Relaxed structures: Ge3PO4F3

One point defect at a time was put into Ge3PO4F3: O vacancy (site 2 of 4); F interstitial. The perfect cell has 33 atoms. Its lattice was held, and the atoms relaxed.

Ge3PO4F3 (P1), relaxed in HSE06:
33
Lattice="2.8048 -3.0963 6.152 -3.4274 3.6881 6.2439 -7.8329 -6.7674 -0.0101" pbc="T T T"
Ge -0.035 -0.032 0.008
F -1.232 -1.207 1.056
Ge -1.353 -2.902 2.089
O -3.086 -2.43 2.658
O -5.288 -1.953 3.679
O -0.6 -1.959 3.651
P -3.766 -1.838 3.905
P 0.923 -1.844 3.878
O -6.563 -7.137 4.047
O -3.419 -0.364 4.084
Ge -5.01 -6.062 4.301
Ge -1.865 0.711 4.338
F -6.275 -4.611 5.049
F -1.587 -4.616 5.022
O 1.273 -2.663 5.129
F -3.13 2.163 5.086
O -8.103 -2.651 5.184
O -3.415 -2.657 5.156
F -4.738 -6.682 5.96
F -6.282 0.096 6.025
F -1.594 0.091 5.998
Ge -6.607 -3.117 6.215
Ge -1.919 -3.122 6.188
F -3.115 -4.298 7.235
F -7.804 -4.292 7.262
Ge -7.925 -5.987 8.296
Ge -3.237 -5.992 8.269
O -4.969 -5.521 8.837
O -1.825 1.252 8.874
O -7.172 -5.043 9.858
P -5.649 -4.929 10.084
O -5.302 -3.454 10.263
Ge -3.749 -2.38 10.517

Ge3PO4F3 (P1), relaxed in r2SCAN:
33
Lattice="2.8376 -3.131 5.9985 -3.2897 3.4146 5.8486 -7.7496 -6.5742 0.0459" pbc="T T T"
Ge -0.068 0.049 0.131
F -1.274 -1.219 1.047
Ge -5.898 -2.984 1.936
O -3.014 -2.641 2.577
O -5.205 -2.002 3.525
O -0.579 -1.993 3.559
P -3.679 -1.903 3.756
P 0.947 -1.894 3.79
O -3.296 -0.423 3.781
O -6.42 -6.988 3.861
Ge -1.716 0.608 4.009
Ge -4.84 -5.956 4.09
F -2.999 2.044 4.744
F -6.123 -4.521 4.824
F -1.497 -4.511 4.859
O -7.985 -2.607 5.056
O -3.359 -2.598 5.09
O 1.266 -2.588 5.125
F -6.091 -0.003 5.651
F -1.465 0.006 5.685
F -4.589 -6.558 5.766
Ge -6.482 -3.101 6.06
Ge -1.856 -3.091 6.095
F -7.687 -4.369 6.976
F -3.062 -4.359 7.011
Ge -4.562 0.44 7.819
Ge -7.686 -6.125 7.9
O -4.802 -5.781 8.541
O -1.678 0.783 8.46
O -6.993 -5.143 9.488
P -5.467 -5.044 9.72
O -5.084 -3.564 9.744
Ge -3.504 -2.532 9.973

Ge3PO4F3 (P1), relaxed in r2SCAN+rVV10:
33
Lattice="2.8524 -3.105 5.9524 -3.1979 3.1793 5.6489 -7.7096 -6.3661 0.0851" pbc="T T T"
F -1.358 -1.189 1.049
Ge -5.806 -3.005 1.818
O -2.947 -2.78 2.574
O -5.135 -2.002 3.405
O -0.548 -1.975 3.478
O -3.192 -0.463 3.587
O -6.315 -6.802 3.745
P -3.615 -1.931 3.671
P 0.972 -1.903 3.744
Ge -1.607 0.541 3.866
Ge -4.73 -5.798 4.024
F -2.898 1.931 4.652
F -6.021 -4.408 4.81
F -1.435 -4.381 4.883
O -7.938 -2.55 4.991
O -3.351 -2.523 5.064
O 1.236 -2.496 5.137
F -5.973 -0.139 5.463
F -1.386 -0.111 5.536
F -4.509 -6.45 5.694
Ge -6.46 -3.019 6.045
Ge -1.874 -2.992 6.118
Ge -4.997 -9.331 6.276
F -7.678 -4.348 6.856
F -3.092 -4.321 6.929
Ge -4.417 0.201 7.54
Ge -7.54 -6.138 7.698
O -1.558 0.427 8.295
O -4.681 -5.912 8.453
O -6.869 -5.134 9.284
O -4.926 -3.595 9.467
P -5.349 -5.063 9.551
Ge -3.342 -2.591 9.746

A neutral O vacancy (site 2 of 4) in Ge3PO4F3 (P1), 33-atom cell, relaxed in HSE06:
32
Lattice="2.8048 -3.0963 6.152 -3.4274 3.6881 6.2439 -7.8329 -6.7674 -0.0101" pbc="T T T"
F -1.244 -1.298 1.027
Ge -1.321 -2.977 2.143
O -3.048 -2.528 2.727
O -0.515 -1.976 3.622
O -5.254 -1.868 3.695
P 1.004 -1.862 3.884
P -3.731 -1.838 3.92
O -3.323 -0.37 4.011
O -6.515 -7.159 4.146
Ge -1.778 0.665 4.369
Ge -5.031 -6.043 4.586
F -6.289 -4.487 4.769
O 1.333 -2.728 5.111
O -8.09 -2.547 5.075
F -3.047 2.13 5.129
F -1.695 -4.658 5.228
O -3.441 -2.604 5.219
F -1.61 -0.042 6.008
F -6.315 0.001 6.071
Ge -6.705 -3.131 6.159
Ge -2.04 -3.145 6.339
Ge -3.463 3.571 6.304
F -5.245 -6.343 6.361
F -7.921 -4.468 6.936
F -3.367 -4.228 7.354
Ge -7.872 -6.059 8.152
Ge -3.5 -5.875 8.478
O -1.694 1.309 8.884
O -6.844 -5.023 9.408
P -5.36 -4.899 9.848
O -5.123 -3.384 10.074
Ge -3.696 -2.292 10.63

A neutral O vacancy (site 2 of 4) in Ge3PO4F3 (P1), 33-atom cell, relaxed in PBEsol:
32
Lattice="2.8235 -3.1216 6.01 -3.2893 3.6108 5.9751 -7.5823 -6.6238 -0.0511" pbc="T T T"
F -1.128 -1.301 1.031
Ge -1.296 -3.02 2.026
O -3.062 -2.571 2.567
O -0.572 -2.018 3.64
O -5.186 -1.81 3.661
P 0.978 -1.922 3.798
P -3.633 -1.807 3.785
O -3.193 -0.334 3.785
O -6.244 -7.054 3.855
Ge -1.561 0.596 4.132
Ge -4.699 -5.967 4.218
F -6.019 -4.422 4.472
F -2.838 2.124 4.788
F -1.498 -4.581 5.013
O -7.849 -2.497 4.95
O 1.365 -2.697 5.079
O -3.296 -2.534 5.106
F -1.454 -0.075 5.824
Ge -6.327 -3.059 5.881
F -6.015 0.029 5.883
F -4.805 -6.294 6.022
Ge -10.786 -3.085 5.972
Ge -1.776 -3.033 6.111
F -7.561 -4.413 6.719
F -3.121 -4.118 7.19
Ge -7.546 -6.052 7.822
Ge -3.323 -5.831 8.152
O -1.702 1.03 8.511
O -6.721 -4.986 9.26
P -5.183 -4.876 9.574
O -4.935 -3.345 9.781
Ge -3.379 -2.354 10.232

A neutral O vacancy (site 2 of 4) in Ge3PO4F3 (P1), 33-atom cell, relaxed in r2SCAN:
32
Lattice="2.8376 -3.131 5.9985 -3.2897 3.4146 5.8486 -7.7496 -6.5742 0.0459" pbc="T T T"
Ge -0.062 -0.017 0.181
F -1.283 -1.297 1.017
O -2.994 -2.711 2.645
O -0.492 -2.037 3.518
O -5.18 -1.899 3.546
O -3.209 -0.426 3.716
O -6.339 -7.033 3.829
P -3.65 -1.889 3.767
P 1.032 -1.942 3.767
Ge -1.642 0.58 4.033
Ge -4.833 -5.939 4.225
F -6.146 -4.44 4.615
F -2.913 2.03 4.77
O -7.967 -2.557 4.966
F -1.585 -4.528 5.054
O 1.328 -2.613 5.121
O -3.386 -2.534 5.139
F -6.125 -0.06 5.737
F -1.476 -0.112 5.685
F -4.921 -6.377 5.983
Ge -6.561 -3.139 6.026
Ge -1.98 -3.091 6.239
F -7.774 -4.511 6.734
F -3.297 -4.297 7.114
Ge -7.616 -6.208 7.781
Ge -4.556 0.369 7.85
Ge -3.36 -5.988 8.17
O -1.559 0.72 8.47
O -6.735 -5.157 9.157
P -5.229 -5.024 9.546
O -4.98 -3.496 9.675
Ge -3.479 -2.447 10.106

A neutral F interstitial in Ge3PO4F3 (P1), 33-atom cell, spin-polarized, relaxed in HSE06:
34
Lattice="2.8048 -3.0963 6.152 -3.4274 3.6881 6.2439 -7.8329 -6.7674 -0.0101" pbc="T T T"
F -1.233 -1.247 0.964
Ge -1.286 -2.91 2.036
O -3.047 -2.532 2.558
F -6.207 -4.796 2.743
O -5.301 -2.194 3.574
O -0.595 -1.9 3.595
P -3.793 -1.98 3.786
P 0.917 -1.765 3.871
O -3.523 -0.485 3.963
Ge -5.194 -5.831 4.096
O -6.609 -7.064 4.169
Ge -1.993 0.634 4.189
F -3.288 2.091 4.892
O -3.404 -2.767 5.046
F -1.576 -4.734 5.076
O -7.972 -2.748 5.105
O 1.265 -2.643 5.078
F -6.15 -4.754 5.408
F -1.729 0.116 5.882
F -6.239 -0.035 5.952
Ge -1.958 -3.172 6.16
Ge -6.5 -2.998 6.229
F -4.151 -6.733 6.548
F -3.214 -4.224 7.202
F -7.695 -4.02 7.428
Ge -3.367 -6.081 8.041
Ge -7.911 -5.845 8.224
O -4.994 -5.643 8.737
O -1.784 1.448 8.847
O -7.11 -5.161 9.87
P -5.583 -5.027 10.027
O -5.218 -3.557 10.151
Ge -3.727 -2.415 10.485
Ge -0.639 0.473 12.265

A neutral F interstitial in Ge3PO4F3 (P1), 33-atom cell, spin-polarized, relaxed in PBEsol:
34
Lattice="2.8235 -3.1216 6.01 -3.2893 3.6108 5.9751 -7.5823 -6.6238 -0.0511" pbc="T T T"
F -1.205 -1.295 0.944
F -5.988 -4.77 2.46
O -3.046 -2.706 2.483
O -5.215 -2.245 3.642
O -0.651 -1.922 3.583
P -3.674 -2.014 3.72
O -3.389 -0.502 3.723
P 0.894 -1.81 3.774
Ge -4.893 -5.761 3.885
O -6.349 -6.96 4.023
Ge -1.768 0.524 3.953
F -3.085 2.032 4.563
F -1.365 -4.645 4.912
O -7.753 -2.626 4.949
O -3.229 -2.691 5.037
O 1.276 -2.706 4.972
F -5.883 -4.666 5.167
F -5.964 -0.045 5.726
F -1.578 0.058 5.7
Ge -6.122 -2.829 5.886
Ge -1.647 -3.049 6.002
F -3.871 -6.583 6.16
F -2.846 -4.119 7.164
F -7.358 -3.884 7.222
Ge -3.16 -6.044 7.763
Ge -7.574 -5.734 7.795
Ge -4.532 0.635 7.898
O -4.844 -5.646 8.402
O -1.772 1.304 8.426
O -6.913 -5.092 9.604
P -5.368 -4.96 9.707
O -4.969 -3.482 9.748
Ge -3.398 -2.424 10.081
Ge -0.397 0.385 11.801

A neutral F interstitial in Ge3PO4F3 (P1), 33-atom cell, spin-polarized, relaxed in r2SCAN:
34
Lattice="2.8376 -3.131 5.9985 -3.2897 3.4146 5.8486 -7.7496 -6.5742 0.0459" pbc="T T T"
F -1.286 -1.32 0.958
F -6.027 -4.786 2.491
O -2.966 -2.826 2.525
O -5.21 -2.242 3.439
O -0.574 -1.964 3.525
P -3.693 -2.042 3.637
O -3.367 -0.547 3.559
P 0.942 -1.849 3.8
Ge -1.833 0.548 3.824
Ge -4.984 -5.772 3.916
O -6.445 -6.941 4.005
F -3.196 1.945 4.481
F -1.504 -4.593 4.998
O -7.85 -2.715 4.962
O -3.351 -2.618 5.019
O 1.257 -2.61 5.096
F -5.96 -4.663 5.196
F -1.62 0.078 5.544
F -6.016 -0.115 5.578
Ge -3.331 3.311 5.826
Ge -1.902 -3.056 6.11
Ge -6.384 -2.977 6.086
F -4.007 -6.713 6.193
F -3.178 -4.18 7.043
F -7.603 -4.116 7.159
Ge -3.194 -6.119 7.716
Ge -4.49 0.387 7.786
Ge -7.669 -5.993 7.85
O -4.837 -5.787 8.429
O -1.651 0.934 8.431
O -6.95 -5.248 9.527
P -5.422 -5.098 9.684
O -5.055 -3.619 9.718
Ge -3.53 -2.512 9.971
